Relaxed structures: ZrSn2S6

In ZrSn2S6, one S atom in 18 was replaced by N, As or I. All runs used one cell of 27 atoms, in which the atoms and the lattice relaxed.

ZrSn2S6 (P-31m), relaxed in r2SCAN+D3(BJ):
{"group": "P-31m", "cell": {"a": 6.368, "c": 5.975}, "sites": [["S", "6k", 0, 0.3368, 0.2439], ["Sn", "2c", "1/3", "2/3", 0], ["Zr", "1a", 0, 0, 0]]}

N substituting for S in ZrSn2S6 (P-31m), 1 in 18, relaxed in r2SCAN+D3(BJ):
27
Lattice="6.3713 0.0172 5.7914 -3.1708 5.5263 5.7914 -3.1697 -5.4901 5.7576" pbc="T T T"
S -2.125 -3.681 4.206
S 1.127 -1.798 4.341
S 4.23 0.021 4.341
S -2.121 0.077 4.341
S -2.097 3.674 4.341
S 1.059 1.834 4.408
Sn -0.061 -3.555 5.781
Sn -3.049 -1.83 5.781
Sn 3.187 -1.813 5.807
Sn -3.163 1.854 5.807
Sn 3.167 1.862 5.787
Sn 0.029 3.674 5.787
Zr -0.12 -0.208 6.04
N -1.076 -1.863 6.598
S 2.17 0.02 7.274
S -1.068 1.889 7.274
S 1.109 -1.79 10.16
S -2.104 0.065 10.16
S 1.085 1.879 10.166
Zr 0.016 0.028 11.63
S 2.168 -3.614 12.986
S 2.2 0.004 13.04
S -4.214 0.071 12.986
S -1.096 1.907 13.04
S 2.142 3.71 13.015
S -1.046 -1.812 13.057
Zr 0.052 0.091 17.27

N substituting for S in ZrSn2S6 (P-31m), 1 in 18, relaxed in rVV10:
27
Lattice="6.4968 0.0197 5.738 -3.2313 5.6363 5.738 -3.2222 -5.5811 5.6915" pbc="T T T"
S -2.157 -3.736 4.117
S 1.145 -1.804 4.276
S 4.333 0.018 4.264
S -2.135 0.089 4.276
S 1.07 1.853 4.326
S -2.151 3.761 4.264
Sn -0.046 -3.607 5.749
Sn -3.101 -1.843 5.749
Sn 3.229 1.898 5.73
Sn 0.03 3.746 5.73
Sn 3.256 -1.851 5.766
Sn -3.231 1.895 5.766
Zr -0.11 -0.191 6.009
N -1.077 -1.866 6.559
S 2.196 0.025 7.25
S -1.076 1.915 7.25
S 1.131 -1.803 10.004
S -2.127 0.078 10.004
S 1.103 1.91 10.033
Zr 0.007 0.012 11.462
S 2.233 -3.692 12.889
S 2.205 0.019 12.944
S -4.314 0.088 12.889
S -1.086 1.919 12.944
S 2.206 3.821 12.925
S -1.046 -1.811 12.958
Zr 0.076 0.132 17.049

As substituting for S in ZrSn2S6 (P-31m), 1 in 18, spin-polarized, relaxed in r2SCAN+D3(BJ):
27
Lattice="6.4044 0.0705 5.9334 -3.1412 5.5816 5.9334 -3.2238 -5.5838 5.8865" pbc="T T T"
S -2.161 -3.744 4.433
S 4.217 0.039 4.431
S -2.075 3.672 4.431
S 1.043 -1.888 4.486
S -2.156 -0.041 4.486
Zr 0.146 0.252 5.473
Sn -0.075 -3.774 6.02
Sn -3.231 -1.951 6.02
S 2.063 0.066 7.242
S -0.975 1.82 7.242
As -1.02 -1.767 7.435
S -1.998 -3.461 10.183
S 1.071 1.856 10.435
S 1.125 -1.787 10.5
S -2.11 0.08 10.5
Sn 0.054 -3.684 11.838
Sn -3.218 -1.795 11.838
Sn 3.221 1.921 11.834
Sn 0.053 3.75 11.834
Zr 0.054 0.094 12.119
S 2.17 3.759 13.248
S 2.092 -3.793 13.31
S -1.092 -1.891 13.291
S -4.331 -0.085 13.31
S 2.198 0.113 13.392
S -1.001 1.96 13.392
Zr 0.039 0.068 17.595

As substituting for S in ZrSn2S6 (P-31m), 1 in 18, spin-polarized, relaxed in rVV10 (doubtful):
27
Lattice="6.5321 0.0809 5.8281 -3.196 5.6974 5.8281 -3.2702 -5.6641 5.7539" pbc="T T T"
S -2.187 -3.787 4.312
S 1.053 -1.888 4.343
S -2.162 -0.032 4.343
S 4.342 0.047 4.282
S -2.13 3.784 4.282
Zr 0.153 0.265 5.379
Sn -0.064 -3.799 5.939
Sn -3.259 -1.955 5.939
S 2.085 0.075 7.138
S -0.978 1.843 7.138
As -1.015 -1.758 7.465
S -2.042 -3.536 9.849
S 1.082 1.874 10.173
S 1.176 -1.759 10.256
S -2.111 0.139 10.256
Sn 0.086 -3.722 11.562
Sn -3.266 -1.786 11.562
Sn 3.286 1.982 11.581
Sn 0.073 3.837 11.581
Zr 0.071 0.122 11.935
S 2.229 3.861 13.032
S 2.137 -3.869 13.096
S -1.094 -1.895 13.05
S -4.419 -0.084 13.096
S 2.231 0.163 13.202
S -0.975 2.013 13.202
Zr 0.078 0.135 17.26

I substituting for S in ZrSn2S6 (P-31m), 1 in 18, relaxed in r2SCAN+D3(BJ):
27
Lattice="6.4302 -0.0029 6.1192 -3.2176 5.5672 6.1192 -3.219 -5.5754 6.1268" pbc="T T T"
S 4.255 0.008 4.65
S 1.11 1.923 4.624
S -2.12 3.689 4.65
S -2.132 -3.694 4.685
S 1.038 -1.902 4.695
S -2.167 -0.052 4.695
Zr 0.077 0.133 5.91
Sn 3.241 1.845 6.173
Sn -0.023 3.729 6.173
S 2.134 0.004 7.527
S -1.064 1.85 7.527
I -1.03 -1.784 7.954
S 1.011 -1.873 10.793
S -2.127 -0.06 10.793
S 1.058 1.833 10.803
Sn 3.087 -1.887 12.158
Sn -3.177 1.73 12.158
Sn 3.202 1.858 12.233
Sn 0.008 3.703 12.233
Zr 3.186 5.518 12.159
Zr 0.011 0.018 12.353
S 2.164 -3.72 13.681
S -1.089 -1.886 13.713
S -4.304 0.014 13.681
S 2.16 -0.017 13.699
S -1.095 1.862 13.699
S 2.146 3.716 13.682

I substituting for S in ZrSn2S6 (P-31m), 1 in 18, relaxed in rVV10:
27
Lattice="6.5457 -0.0065 6.0257 -3.2785 5.6655 6.0257 -3.276 -5.6743 6.0355" pbc="T T T"
S -2.188 -3.79 4.529
S 4.346 0.015 4.512
S 1.13 1.958 4.499
S -2.16 3.771 4.512
S 1.046 -1.931 4.55
S -2.195 -0.06 4.55
Zr 0.081 0.14 5.737
Sn 3.313 1.877 6.108
Sn -0.031 3.807 6.108
S 2.138 0.004 7.435
S -1.066 1.853 7.435
I -1.026 -1.776 7.854
S 1 -1.866 10.631
S -2.116 -0.067 10.631
S 1.044 1.809 10.619
Zr 3.231 5.596 11.916
Sn 3.145 -1.942 11.952
Sn -3.254 1.753 11.952
Sn 3.255 1.89 12.035
Sn 0.009 3.764 12.035
Zr 0.016 0.027 12.313
S 2.236 -3.826 13.517
S -4.431 0.023 13.517
S 2.198 3.807 13.506
S -1.107 -1.918 13.602
S 2.21 -0.023 13.572
S -1.125 1.902 13.572
